Relaxed structures: Cs3H2F

In Cs3H2F, one F atom in 5 was replaced by O, S or Cl. All runs used one cell of 30 atoms, in which the atoms and the lattice relaxed.

Cs3H2F (I4/mmm), relaxed in r2SCAN (VASP):
{"group": "I4/mmm", "cell": {"a": 4.397, "c": 18.667}, "sites": [["Cs", "2a", 0, 0, 0], ["Cs", "4e", 0, 0, 0.3376], ["F", "2b", 0, 0, 0.5], ["H", "4e", 0, 0, 0.1663]]}

O substituting for F in Cs3H2F (I4/mmm), 1 in 5, spin-polarized, relaxed in r2SCAN (VASP):
{"group": "I4/m", "cell": {"a": 9.879, "c": 18.538}, "sites": [["Cs", "2b", 0, 0, 0.5], ["Cs", "4e", 0, 0, 0.1567], ["Cs", "8h", 0.1025, 0.3075, 0], ["Cs", "16i", 0.1015, 0.2999, 0.3371], ["F", "8h", 0.1013, 0.2953, 0.5], ["H", "4e", 0, 0, 0.3291], ["H", "16i", 0.0994, 0.3007, 0.1665], ["O", "2a", 0, 0, 0]]}

O substituting for F in Cs3H2F (I4/mmm), 1 in 5, spin-polarized, relaxed in PBEsol (Quantum ESPRESSO):
{"group": "I4/m", "cell": {"a": 9.678, "c": 18.163}, "sites": [["Cs", "2b", 0, 0, 0.5], ["Cs", "4e", 0, 0, 0.1522], ["Cs", "8h", 0.0964, 0.2972, 0], ["Cs", "16i", 0.1017, 0.2995, 0.3378], ["F", "8h", 0.1027, 0.2937, 0.5], ["H", "4e", 0, 0, 0.3303], ["H", "16i", 0.0994, 0.303, 0.1671], ["O", "2a", 0, 0, 0]]}

S substituting for F in Cs3H2F (I4/mmm), 1 in 5, spin-polarized, relaxed in r2SCAN (VASP):
{"group": "I4/m", "cell": {"a": 10.019, "c": 18.773}, "sites": [["Cs", "2b", 0, 0, 0.5], ["Cs", "4e", 0, 0, 0.1749], ["Cs", "8h", 0.1124, 0.322, 0], ["Cs", "16i", 0.108, 0.3039, 0.3401], ["F", "8h", 0.104, 0.2872, 0.5], ["H", "4e", 0, 0, 0.3357], ["H", "16i", 0.1013, 0.3055, 0.169], ["S", "2a", 0, 0, 0]]}

S substituting for F in Cs3H2F (I4/mmm), 1 in 5, spin-polarized, relaxed in PBEsol (Quantum ESPRESSO):
{"group": "I4/m", "cell": {"a": 9.828, "c": 18.462}, "sites": [["Cs", "2b", 0, 0, 0.5], ["Cs", "4e", 0, 0, 0.1736], ["Cs", "8h", 0.109, 0.3174, 0], ["Cs", "16i", 0.1079, 0.3034, 0.3405], ["F", "8h", 0.104, 0.2877, 0.5], ["H", "4e", 0, 0, 0.3369], ["H", "16i", 0.1018, 0.307, 0.1694], ["S", "2a", 0, 0, 0]]}

Cl substituting for F in Cs3H2F (I4/mmm), 1 in 5, relaxed in r2SCAN (VASP):
{"group": "I4/m", "cell": {"a": 9.975, "c": 18.938}, "sites": [["Cl", "2a", 0, 0, 0], ["Cs", "2b", 0, 0, 0.5], ["Cs", "4e", 0, 0, 0.1788], ["Cs", "8h", 0.112, 0.3206, 0], ["Cs", "16i", 0.1052, 0.3026, 0.3393], ["F", "8h", 0.1047, 0.2947, 0.5], ["H", "4e", 0, 0, 0.3397], ["H", "16i", 0.1012, 0.3028, 0.1674]]}

Cl substituting for F in Cs3H2F (I4/mmm), 1 in 5, relaxed in PBEsol (Quantum ESPRESSO):
{"group": "I4/m", "cell": {"a": 9.811, "c": 18.617}, "sites": [["Cl", "2a", 0, 0, 0], ["Cs", "2b", 0, 0, 0.5], ["Cs", "4e", 0, 0, 0.1785], ["Cs", "8h", 0.1123, 0.3198, 0], ["Cs", "16i", 0.1048, 0.3025, 0.3385], ["F", "8h", 0.104, 0.2945, 0.5], ["H", "4e", 0, 0, 0.3392], ["H", "16i", 0.1011, 0.3026, 0.1674]]}
